Tetragonal Cu4In3 from first principles

This crystal was modelled from Ag4In3 (I4/mmm) by replacing Ag by Cu.

We optimised the atoms and lattice with plane-wave r2SCAN in VASP, keeping the symmetry. For comparison we relaxed it with the machine-learned potential MACE-MPA-0 and SOGGA11 (VASP).

Computing times, on virtual CPUs of a shared Intel Xeon server
Method | k-points | One run
r2SCAN (VASP) | 11×11×11 | 3.5 min on 8 CPUs
SOGGA11 (VASP) | 11×11×11 | 3.7 min on 2 CPUs
MACE-MPA-0 | n/a | under 1 s on 1 CPU
One run is the wall time to compute the 7-atom cell from scratch, at fixed geometry with those k-points, plus any analysis of its bands, orbitals and charges, which differs between methods.

A machine-learned potential finds that this structure, once disturbed, distorts and gains at least 47 meV per atom. In a related crystal, the density of states at E_F still moved on a denser k-mesh. SOGGA11 is a GGA of the Minnesota family, which keeps the gradient expansion to second order and was otherwise fitted to molecules. The density of states is a broadened average over interpolated bands, and can be 20% or more from the value at the Fermi level itself.

The crystal is tetragonal (I4/mmm). Its primitive cell in JSON:
{"lattice_angstrom": [[0.0, -3.2293, 0.0], [-3.2293, 0.0, 0.0], [1.6147, -1.6147, -11.0105]], "species": ["Cu", "Cu", "Cu", "Cu", "In", "In", "In"], "fractional": [[0.1232, 0.8768, 0.7535], [0.8768, 0.1232, 0.2465], [0.4275, 0.5725, 0.145], [0.5725, 0.4275, 0.855], [0.0, 0.0, 0.0], [0.3025, 0.6975, 0.3949], [0.6975, 0.3025, 0.6051]]}

At 0 K, MACE-MPA-0 finds it unstable against strain. In r2SCAN it is unstable against its elements.

Property | r2SCAN | MACE-MPA-0 | SOGGA11
Formation energy (eV/atom) | 0.083 | 0.077 | 0.060
Volume per atom (Å³) | 16.40 | 17.05 | 17.76
Density of states at E_F (states/eV per atom) | 0.32 | n/a | 0.35

It has no band gap in r2SCAN.